Relaxed structures: CeCuOS

One point defect at a time was put into CeCuOS: O vacancy; S interstitial. The perfect cell has 32 atoms. Its lattice was held, and the atoms relaxed.

CeCuOS (P4/nmm), spin-polarized, relaxed in r2SCAN:
{"group": "P4/nmm", "origin": 2, "cell": {"a": 3.922, "c": 8.497}, "sites": [["Ce", "2c", 0.25, 0.25, 0.3519], ["Cu", "2a", 0.25, 0.75, 0], ["O", "2b", 0.25, 0.75, 0.5], ["S", "2c", 0.25, 0.25, 0.837]]}

A neutral O vacancy in CeCuOS (P4/nmm), 32-atom cell, spin-polarized, relaxed in PBEsol:
{"group": "I-4m2", "cell": {"a": 7.676, "c": 16.655}, "sites": [["Ce", "8i", 0, 0.2517, 0.576], ["Ce", "8i", 0, 0.2563, 0.0801], ["Cu", "2c", 0, 0.5, 0.25], ["Cu", "2d", 0, 0.5, 0.75], ["Cu", "4e", 0, 0, 0.2508], ["Cu", "8h", 0.2472, 0.2528, 0.75], ["O", "2b", 0, 0, 0.5], ["O", "4f", 0, 0.5, 0.0003], ["O", "8g", 0.2425, 0.2425, 0], ["S", "8i", 0, 0.2478, 0.8356], ["S", "8i", 0, 0.2496, 0.3335]]}

A neutral S interstitial in CeCuOS (P4/nmm), 32-atom cell, spin-polarized, relaxed in PBEsol:
{"group": "I4mm", "cell": {"a": 7.676, "c": 16.655}, "sites": [["Ce", "2a", 0, 0, 0.1761], ["Ce", "2a", 0, 0, 0.6832], ["Ce", "4b", 0, 0.5, 0.1742], ["Ce", "8c", 0.2495, 0.2495, 0.8266], ["Cu", "8d", 0, 0.2401, 0.5016], ["Cu", "8d", 0, 0.2945, 0.0114], ["O", "8d", 0, 0.2485, 0.251], ["O", "8d", 0, 0.2646, 0.7484], ["S", "2a", 0, 0, 0.0156], ["S", "2a", 0, 0, 0.4133], ["S", "2a", 0, 0, 0.8597], ["S", "4b", 0, 0.5, 0.4142], ["S", "8c", 0.2326, 0.2326, 0.592]]}
